Relaxed structures: RhPtGe

In RhPtGe, every Rh atom was replaced by Co or Ir. Each began in the structure of RhPtGe, and the atoms and the lattice relaxed within its symmetry.

RhPtGe (F-43m), relaxed in optB86b-vdW (VASP):
{"group": "F-43m", "cell": {"a": 5.767}, "sites": [["Ge", "4c", 0.25, 0.25, 0.25], ["Pt", "4b", 0, 0, 0.5], ["Rh", "4a", 0, 0, 0]]}

RhPtGe (F-43m), relaxed in LDA (SIESTA):
{"group": "F-43m", "cell": {"a": 5.712}, "sites": [["Ge", "4c", 0.25, 0.25, 0.25], ["Pt", "4b", 0, 0, 0.5], ["Rh", "4a", 0, 0, 0]]}

CoPtGe (F-43m), relaxed in r2SCAN (our DFT code):
{"group": "F-43m", "cell": {"a": 5.61}, "sites": [["Co", "4a", 0, 0, 0], ["Ge", "4c", 0.25, 0.25, 0.25], ["Pt", "4b", 0, 0, 0.5]]}

CoPtGe (F-43m), relaxed in PBEsol (our DFT code):
{"group": "F-43m", "cell": {"a": 5.591}, "sites": [["Co", "4a", 0, 0, 0], ["Ge", "4c", 0.25, 0.25, 0.25], ["Pt", "4b", 0, 0, 0.5]]}

CoPtGe (F-43m), relaxed in optB86b-vdW (VASP):
{"group": "F-43m", "cell": {"a": 5.628}, "sites": [["Co", "4a", 0, 0, 0], ["Ge", "4c", 0.25, 0.25, 0.25], ["Pt", "4b", 0, 0, 0.5]]}

CoPtGe (F-43m), relaxed in HSE06 (our DFT code) (doubtful: a missing or small moment may come from starting with too little spin, or none):
{"group": "F-43m", "cell": {"a": 5.594}, "sites": [["Co", "4a", 0, 0, 0], ["Ge", "4c", 0.25, 0.25, 0.25], ["Pt", "4b", 0, 0, 0.5]]}

CoPtGe (F-43m), relaxed in LDA (SIESTA):
{"group": "F-43m", "cell": {"a": 5.569}, "sites": [["Co", "4a", 0, 0, 0], ["Ge", "4c", 0.25, 0.25, 0.25], ["Pt", "4b", 0, 0, 0.5]]}

IrPtGe (F-43m), relaxed in optB86b-vdW (VASP):
{"group": "F-43m", "cell": {"a": 5.79}, "sites": [["Ge", "4c", 0.25, 0.25, 0.25], ["Ir", "4a", 0, 0, 0], ["Pt", "4b", 0, 0, 0.5]]}

CoPtGe (F-43m), held on the lattice of RhPtGe, spin-polarized, relaxed in r2SCAN (our DFT code):
{"group": "F-43m", "cell": {"a": 5.753}, "sites": [["Co", "4a", 0, 0, 0], ["Ge", "4c", 0.25, 0.25, 0.25], ["Pt", "4b", 0, 0, 0.5]]}

CoPtGe (F-43m), held on the lattice of RhPtGe, spin-polarized, relaxed in PBEsol (our DFT code):
{"group": "F-43m", "cell": {"a": 5.73}, "sites": [["Co", "4a", 0, 0, 0], ["Ge", "4c", 0.25, 0.25, 0.25], ["Pt", "4b", 0, 0, 0.5]]}

CoPtGe (F-43m), held on the lattice of RhPtGe, spin-polarized, relaxed in optB86b-vdW (VASP):
{"group": "F-43m", "cell": {"a": 5.767}, "sites": [["Co", "4a", 0, 0, 0], ["Ge", "4c", 0.25, 0.25, 0.25], ["Pt", "4b", 0, 0, 0.5]]}

CoPtGe (F-43m), held on the lattice of RhPtGe, spin-polarized, relaxed in HSE06 (our DFT code):
{"group": "F-43m", "cell": {"a": 5.733}, "sites": [["Co", "4a", 0, 0, 0], ["Ge", "4c", 0.25, 0.25, 0.25], ["Pt", "4b", 0, 0, 0.5]]}

CoPtGe (F-43m), held on the lattice of RhPtGe, spin-polarized, relaxed in LDA (SIESTA):
{"group": "F-43m", "cell": {"a": 5.712}, "sites": [["Co", "4a", 0, 0, 0], ["Ge", "4c", 0.25, 0.25, 0.25], ["Pt", "4b", 0, 0, 0.5]]}
